Relaxed structures: V4HfTiO10

One point defect at a time was put into V4HfTiO10: O vacancy (next to 1 Hf and 2 V); O vacancy (next to 2 Ti and 2 V). The perfect cell has 48 atoms. Its lattice was held, and the atoms relaxed.

V4HfTiO10 (Amm2), spin-polarized, relaxed in r2SCAN+D3(BJ):
{"group": "Amm2", "cell": {"a": 10.043, "b": 3.75, "c": 9.929}, "sites": [["Hf", "2b", 0.5, 0, 0.1932], ["O", "2a", 0, 0, 0.2402], ["O", "2b", 0.5, 0, 0.7709], ["O", "4c", 0.1251, 0, 0.9488], ["O", "4c", 0.1765, 0, 0.6907], ["O", "4c", 0.3157, 0, 0.3073], ["O", "4c", 0.3607, 0, 0.0456], ["Ti", "2a", 0, 0, 0.8122], ["V", "4c", 0.1871, 0, 0.1369], ["V", "4c", 0.2986, 0, 0.8625]]}

A neutral O vacancy (next to 1 Hf and 2 V) in V4HfTiO10 (Amm2), 48-atom cell, spin-polarized, relaxed in HSE06:
47
Lattice="0 5.6365 4.9914 0 -5.6365 4.9914 10.0587 0 0" pbc="T T T"
O 3.669 0 0.409
V 1.893 0 1.359
V 8.256 0 1.411
Hf 5.054 0 1.848
O 8.359 -1.958 1.944
O 1.72 -1.873 1.928
O 1.72 1.873 1.928
O 8.359 1.958 1.944
O 10.035 0 2.461
O 5.042 -1.864 2.646
O 5.042 1.864 2.646
O 6.916 0 2.886
O 3.191 0 3.009
Ti 10.052 -1.904 3.118
Ti 10.052 1.904 3.118
V 3.004 -1.872 3.606
V 7.061 -1.888 3.594
V 3.004 1.872 3.606
V 7.061 1.888 3.594
O 1.262 -1.886 4.484
O 8.786 -1.848 4.481
O 8.786 1.848 4.481
O 1.262 1.886 4.484
O 3.626 -1.87 5.432
O 6.43 -1.796 5.434
O 6.43 1.796 5.434
O 3.626 1.87 5.432
V 1.882 -1.877 6.362
V 8.161 -1.848 6.369
V 8.161 1.848 6.369
V 1.882 1.877 6.362
Hf 5.03 -1.87 6.884
O 1.712 0 6.932
Hf 5.03 1.87 6.884
O 8.365 0 6.981
O 0.02 -1.864 7.482
O 0.02 1.864 7.482
O 5.006 0 7.689
O 3.166 -1.886 8.022
O 3.166 1.886 8.022
O 6.858 -1.868 8.066
Ti 10.033 0 8.128
O 6.858 1.868 8.066
V 2.997 0 8.589
V 7.01 0 8.717
O 1.252 0 9.497
O 8.732 0 9.522

A neutral O vacancy (next to 1 Hf and 2 V) in V4HfTiO10 (Amm2), 48-atom cell, spin-polarized, relaxed in PBEsol:
47
Lattice="0 5.6503 4.8987 0 -5.6503 4.8987 9.9418 0 0" pbc="T T T"
O 3.66 0 0.392
V 1.845 0 1.337
V 8.048 0 1.273
O 1.824 -1.876 1.822
O 8.15 -1.866 1.8
O 1.824 1.876 1.822
O 8.15 1.866 1.8
Hf 4.985 0 1.868
O 0.035 0 2.337
O 4.982 -1.88 2.644
O 4.982 1.88 2.644
Ti 9.93 -1.864 3.03
O 3.168 0 3.026
O 6.817 0 2.958
Ti 9.93 1.864 3.03
V 2.946 -1.88 3.538
V 7 -1.887 3.532
V 2.946 1.88 3.538
V 7 1.887 3.532
O 1.261 -1.881 4.432
O 8.676 -1.854 4.437
O 1.261 1.881 4.432
O 8.676 1.854 4.437
O 3.591 -1.861 5.34
O 6.358 -1.839 5.348
O 6.358 1.839 5.348
O 3.591 1.861 5.34
V 1.834 -1.895 6.253
V 8.088 -1.871 6.287
V 1.834 1.895 6.253
V 8.088 1.871 6.287
O 1.761 0 6.717
O 8.223 0 6.737
Hf 4.971 -1.875 6.793
Hf 4.971 1.875 6.793
O 0.003 -1.91 7.239
O 0.003 1.91 7.239
O 4.973 0 7.607
O 3.117 -1.886 7.945
Ti 9.936 0 7.887
O 3.117 1.886 7.945
O 6.815 -1.867 8.006
O 6.815 1.867 8.006
V 2.921 0 8.427
V 6.9 0 8.584
O 1.243 0 9.335
O 8.642 0 9.32

A neutral O vacancy (next to 1 Hf and 2 V) in V4HfTiO10 (Amm2), 48-atom cell, spin-polarized, relaxed in r2SCAN:
47
Lattice="0 5.6356 4.9801 0 -5.6356 4.9801 10.0723 0 0" pbc="T T T"
O 3.665 0 0.405
V 1.898 0 1.347
V 8.284 0 1.382
O 1.773 -1.874 1.907
O 8.353 -1.947 1.905
Hf 5.058 0 1.857
O 1.773 1.874 1.907
O 8.353 1.947 1.905
O 10.064 0 2.403
O 5.05 -1.86 2.654
O 5.05 1.86 2.654
O 6.926 0 2.855
O 3.21 0 3.026
Ti 10.069 -1.902 3.101
Ti 10.069 1.902 3.101
V 3.006 -1.87 3.609
V 7.084 -1.876 3.585
V 3.006 1.87 3.609
V 7.084 1.876 3.585
O 1.254 -1.882 4.477
O 8.782 -1.836 4.464
O 8.782 1.836 4.464
O 1.254 1.882 4.477
O 3.627 -1.87 5.432
O 6.432 -1.785 5.441
O 6.432 1.785 5.441
O 3.627 1.87 5.432
V 1.886 -1.878 6.344
V 1.886 1.878 6.344
V 8.151 -1.84 6.36
V 8.151 1.84 6.36
Hf 5.042 -1.872 6.898
O 1.76 0 6.894
Hf 5.042 1.872 6.898
O 8.342 0 6.951
O 0.021 -1.865 7.411
O 0.021 1.865 7.411
O 5.019 0 7.695
O 3.181 -1.888 8.038
O 3.181 1.888 8.038
O 6.87 -1.873 8.078
Ti 10.05 0 8.096
O 6.87 1.873 8.078
V 2.996 0 8.573
V 6.99 0 8.732
O 1.232 0 9.477
O 8.716 0 9.501

A neutral O vacancy (next to 1 Hf and 2 V) in V4HfTiO10 (Amm2), 48-atom cell, spin-polarized, relaxed in r2SCAN+D3(BJ):
47
Lattice="0 5.6249 4.9646 0 -5.6249 4.9646 10.0434 0 0" pbc="T T T"
O 3.658 0 0.398
V 1.888 0 1.338
V 8.26 0 1.375
Hf 5.052 0 1.84
O 1.77 -1.87 1.895
O 8.326 -1.943 1.891
O 1.77 1.87 1.895
O 8.326 1.943 1.891
O 10.034 0 2.391
O 5.039 -1.854 2.647
O 5.039 1.854 2.647
O 6.912 0 2.852
O 3.203 0 3.017
Ti 10.04 -1.899 3.087
Ti 10.04 1.899 3.087
V 3 -1.863 3.596
V 7.064 -1.872 3.573
V 3 1.863 3.596
V 7.064 1.872 3.573
O 1.249 -1.877 4.463
O 8.756 -1.832 4.451
O 8.756 1.832 4.451
O 1.249 1.877 4.463
O 3.619 -1.866 5.415
O 6.411 -1.779 5.425
O 6.411 1.779 5.425
O 3.619 1.866 5.415
V 1.878 -1.873 6.322
V 8.128 -1.834 6.343
V 8.128 1.834 6.343
V 1.878 1.873 6.322
Hf 5.027 -1.869 6.882
O 1.761 0 6.865
O 8.319 0 6.924
Hf 5.027 1.869 6.882
O 0.021 -1.862 7.385
O 0.021 1.862 7.385
O 5.002 0 7.682
O 3.17 -1.887 8.018
O 3.17 1.887 8.018
O 6.851 -1.866 8.064
Ti 10.016 0 8.069
O 6.851 1.866 8.064
V 2.989 0 8.542
V 6.954 0 8.728
O 1.226 0 9.45
O 8.693 0 9.472

A neutral O vacancy (next to 2 Ti and 2 V) in V4HfTiO10 (Amm2), 48-atom cell, spin-polarized, relaxed in HSE06:
{"group": "Amm2", "cell": {"a": 10.059, "b": 11.273, "c": 9.983}, "sites": [["Hf", "2b", 0.5, 0, 0.1898], ["Hf", "4e", 0.5, 0.1675, 0.6906], ["O", "2b", 0.5, 0, 0.7685], ["O", "4c", 0.1254, 0, 0.9478], ["O", "4c", 0.1747, 0, 0.693], ["O", "4c", 0.3156, 0, 0.3035], ["O", "4c", 0.3602, 0, 0.0442], ["O", "4d", 0, 0.1637, 0.7438], ["O", "4e", 0.5, 0.1662, 0.2689], ["O", "8f", 0.1261, 0.1651, 0.4509], ["O", "8f", 0.1653, 0.1642, 0.1951], ["O", "8f", 0.3141, 0.1678, 0.8045], ["O", "8f", 0.3608, 0.1685, 0.5456], ["Ti", "2a", 0, 0, 0.8125], ["Ti", "4d", 0, 0.1723, 0.3133], ["V", "4c", 0.1861, 0, 0.1361], ["V", "4c", 0.2995, 0, 0.861], ["V", "8f", 0.187, 0.1667, 0.6378], ["V", "8f", 0.2977, 0.1656, 0.3629]]}

A neutral O vacancy (next to 2 Ti and 2 V) in V4HfTiO10 (Amm2), 48-atom cell, spin-polarized, relaxed in PBEsol:
{"group": "Amm2", "cell": {"a": 9.942, "b": 11.301, "c": 9.797}, "sites": [["Hf", "2b", 0.5, 0, 0.1937], ["Hf", "4e", 0.5, 0.1675, 0.6937], ["O", "2b", 0.5, 0, 0.7723], ["O", "4c", 0.126, 0, 0.9493], ["O", "4c", 0.1802, 0, 0.6851], ["O", "4c", 0.3136, 0, 0.3101], ["O", "4c", 0.3613, 0, 0.0436], ["O", "4d", 0, 0.1654, 0.7365], ["O", "4e", 0.5, 0.1663, 0.2731], ["O", "8f", 0.1266, 0.1643, 0.4537], ["O", "8f", 0.1692, 0.1615, 0.1884], ["O", "8f", 0.3121, 0.1686, 0.8107], ["O", "8f", 0.3609, 0.1684, 0.5455], ["Ti", "2a", 0, 0, 0.8051], ["Ti", "4d", 0, 0.1688, 0.3081], ["V", "4c", 0.1852, 0, 0.1338], ["V", "4c", 0.2972, 0, 0.8592], ["V", "8f", 0.1846, 0.1683, 0.6402], ["V", "8f", 0.2956, 0.1658, 0.3632]]}

A neutral O vacancy (next to 2 Ti and 2 V) in V4HfTiO10 (Amm2), 48-atom cell, spin-polarized, relaxed in r2SCAN:
{"group": "Amm2", "cell": {"a": 10.072, "b": 11.271, "c": 9.96}, "sites": [["Hf", "2b", 0.5, 0, 0.1932], ["Hf", "4e", 0.5, 0.1676, 0.6934], ["O", "2b", 0.5, 0, 0.7703], ["O", "4c", 0.1256, 0, 0.9476], ["O", "4c", 0.1793, 0, 0.6907], ["O", "4c", 0.3157, 0, 0.3053], ["O", "4c", 0.361, 0, 0.0451], ["O", "4d", 0, 0.1636, 0.7384], ["O", "4e", 0.5, 0.1662, 0.2713], ["O", "8f", 0.1258, 0.165, 0.4492], ["O", "8f", 0.1683, 0.1641, 0.1919], ["O", "8f", 0.3147, 0.1679, 0.8073], ["O", "8f", 0.3602, 0.1687, 0.5473], ["Ti", "2a", 0, 0, 0.8126], ["Ti", "4d", 0, 0.1715, 0.3107], ["V", "4c", 0.187, 0, 0.1353], ["V", "4c", 0.2999, 0, 0.8619], ["V", "8f", 0.1874, 0.1665, 0.6376], ["V", "8f", 0.2964, 0.1657, 0.3635]]}

A neutral O vacancy (next to 2 Ti and 2 V) in V4HfTiO10 (Amm2), 48-atom cell, spin-polarized, relaxed in r2SCAN+D3(BJ):
{"group": "Amm2", "cell": {"a": 10.043, "b": 11.25, "c": 9.929}, "sites": [["Hf", "2b", 0.5, 0, 0.1935], ["Hf", "4e", 0.5, 0.1676, 0.6938], ["O", "2b", 0.5, 0, 0.771], ["O", "4c", 0.1254, 0, 0.9475], ["O", "4c", 0.1793, 0, 0.6902], ["O", "4c", 0.3154, 0, 0.3056], ["O", "4c", 0.361, 0, 0.0451], ["O", "4d", 0, 0.1638, 0.7381], ["O", "4e", 0.5, 0.1662, 0.2722], ["O", "8f", 0.1256, 0.1648, 0.4493], ["O", "8f", 0.1685, 0.1641, 0.1915], ["O", "8f", 0.3144, 0.1679, 0.8076], ["O", "8f", 0.3604, 0.1688, 0.5472], ["Ti", "2a", 0, 0, 0.8119], ["Ti", "4d", 0, 0.1711, 0.3102], ["V", "4c", 0.1864, 0, 0.1352], ["V", "4c", 0.2999, 0, 0.8619], ["V", "8f", 0.1871, 0.1665, 0.6375], ["V", "8f", 0.2965, 0.1657, 0.3635]]}
